Relaxed structures: As2Te3

Biaxial strain was applied to a sheet of As2Te3 in its plane. Positive strain is tensile. Only the atoms relaxed in the strained cells.

A sheet of As2Te3, +1.2% biaxial strain in its plane, relaxed in r2SCAN (VASP):
10
Lattice="10.4202 0 0 0 4.0665 0 0 0 19.2451" pbc="T T F"
Te 7.592 0 6.602
As 6.251 2.033 7.843
Te 0.479 2.033 7.851
As 9.328 0 9.036
Te 3.764 0 9.094
As 1.915 2.033 10.209
Te 7.479 2.033 10.151
Te 0.343 0 11.395
As 4.991 0 11.402
Te 3.651 2.033 12.643

A sheet of As2Te3, +1.2% biaxial strain in its plane, relaxed in PBE (GPAW):
10
Lattice="10.3243 0 0 0 4.087 0 0 0 19.2451" pbc="T T F"
Te 7.473 0 6.62
Te 0.462 2.043 7.836
As 6.097 2.043 7.867
As 9.216 0 9.015
Te 3.763 0 9.063
As 1.923 2.043 10.23
Te 7.376 2.043 10.182
Te 0.353 0 11.409
As 5.042 0 11.378
Te 3.666 2.043 12.625

A sheet of As2Te3, +2.4% biaxial strain in its plane, relaxed in r2SCAN (VASP):
10
Lattice="10.5438 0 0 0 4.1148 0 0 0 19.2451" pbc="T T F"
Te 7.687 0 6.641
Te 0.439 2.057 7.856
As 6.37 2.057 7.882
Te 3.774 0 9.064
As 9.443 0 9.063
As 1.933 2.057 10.182
Te 7.602 2.057 10.181
Te 0.393 0 11.389
As 5.006 0 11.363
Te 3.689 2.057 12.604

A sheet of As2Te3, +2.4% biaxial strain in its plane, relaxed in PBE (GPAW):
10
Lattice="10.4467 0 0 0 4.1354 0 0 0 19.2451" pbc="T T F"
Te 7.562 0 6.663
Te 0.412 2.068 7.845
As 6.202 2.068 7.905
Te 3.79 0 9.031
As 9.323 0 9.046
As 1.948 2.068 10.199
Te 7.481 2.068 10.214
As 5.069 0 11.34
Te 0.412 0 11.4
Te 3.71 2.068 12.582

A sheet of As2Te3, +4.8% biaxial strain in its plane, relaxed in r2SCAN (VASP):
10
Lattice="10.7909 0 0 0 4.2112 0 0 0 19.2451" pbc="T T F"
Te 7.889 0 6.717
Te 0.368 2.106 7.866
As 6.624 2.106 7.962
Te 3.772 0 9.007
As 9.683 0 9.112
As 1.96 2.106 10.133
Te 7.87 2.106 10.238
As 5.019 0 11.283
Te 0.483 0 11.379
Te 3.753 2.106 12.528

A sheet of As2Te3, +4.8% biaxial strain in its plane, relaxed in PBE (GPAW):
10
Lattice="10.6916 0 0 0 4.2324 0 0 0 19.2451" pbc="T T F"
Te 7.75 0 6.743
Te 0.319 2.116 7.863
As 6.424 2.116 7.972
Te 3.836 0 8.976
As 9.543 0 9.103
As 1.992 2.116 10.142
Te 7.7 2.116 10.269
As 5.111 0 11.273
Te 0.524 0 11.382
Te 3.786 2.116 12.502
